Hexagonal ZrCuSi from first principles

This crystal was modelled from HfCuSn (P63/mmc) by replacing Sn by Si, then replacing Hf by Zr.

How was it computed?
r2SCAN: meta-GGA DFT (our DFT code), gave the structure
HSE06: hybrid DFT (our DFT code), relaxed for itself
PBEsol: plane-wave DFT (our DFT code), relaxed for itself
SevenNet-0: machine-learned potential, relaxed for itself

Computing times, on virtual CPUs of a shared Intel Xeon server
Method | k-points | One run
r2SCAN (our DFT code) | 11×11×6 | 79 s on 1 CPU
PBEsol (our DFT code) | 11×11×6 | 85 s on 1 CPU
r2SCAN (our DFT code, second run) | 11×11×6 | 58 s on 1 CPU
OFR2 (VASP) | 11×11×6 | not given
HSE06 (our DFT code) | 9×9×5 | 70 s on 4 CPUs
HSE12s (our DFT code) | 9×9×5 | 84 s on 4 CPUs
SevenNet-0 | n/a | under 1 s on 1 CPU
One run is the wall time to compute the 6-atom cell from scratch, at fixed geometry with those k-points, plus any analysis of its bands, orbitals and charges, which differs between methods.

r2SCAN: This metal's shear constants change too much with the k-mesh or smearing to give. HSE06 tends to make a metal's bands too wide and its moments too large, so a GGA is often nearer to measurement. The density of states is a broadened average over interpolated bands, and can be 20% or more from the value at the Fermi level itself.

What does the calculation predict?
Property | r2SCAN | HSE06 | PBEsol | SevenNet-0
Formation energy (eV/atom) | −0.678 | −0.681 | −0.701 | −0.640
Volume per atom (Å³) | 15.79 | 15.70 | 15.42 | 16.10
Bulk modulus (GPa) | 139 | 147 | 150 | 124
Density of states at E_F (states/eV per atom) | 0.45 | 0.30 | 0.41 | n/a
Shear modulus (GPa) | n/a | n/a | 78 | 44
Debye temperature from elasticity (K) | n/a | n/a | 460 | 351
Highest phonon at Γ (cm⁻¹) | n/a | 378 | 392 | 328

It has no band gap in r2SCAN, and the states at the Fermi level are mainly Zr d. It has none in HSE06 or HSE12s either.

What is known of its stability?
At 0 K, PBEsol finds no imaginary vibration at the zone centre, though SevenNet-0 finds it unstable, with imaginary vibration in a supercell of 24 atoms (down to 34i cm⁻¹).

Where are the atoms?
The crystal is hexagonal (P63/mmc). Its primitive cell in POSCAR format:
ZrCuSi
1.0
3.9708 0 0
-1.9854 3.4388 0
0 0 6.9365
Cu Si Zr
2 2 2
Direct
0.3333 0.6667 0.25
0.6667 0.3333 0.75
0.3333 0.6667 0.75
0.6667 0.3333 0.25
0 0 0
0 0 0.5